Relaxed structures: InGaSbAs

In InGaSbAs, every Ga atom was replaced by B or Al. Each began in the structure of InGaSbAs, and the atoms and the lattice relaxed within its symmetry.

InAlSbAs (Pmm2), held on the lattice of InGaSbAs, relaxed in PBE (VASP):
{"group": "Pmm2", "cell": {"a": 4.361, "b": 4.396, "c": 6.228}, "sites": [["Al", "1d", 0.5, 0.5, 0.5173], ["As", "1b", 0, 0.5, 0.7307], ["In", "1a", 0, 0, 0.9822], ["Sb", "1c", 0.5, 0, 0.2698]]}
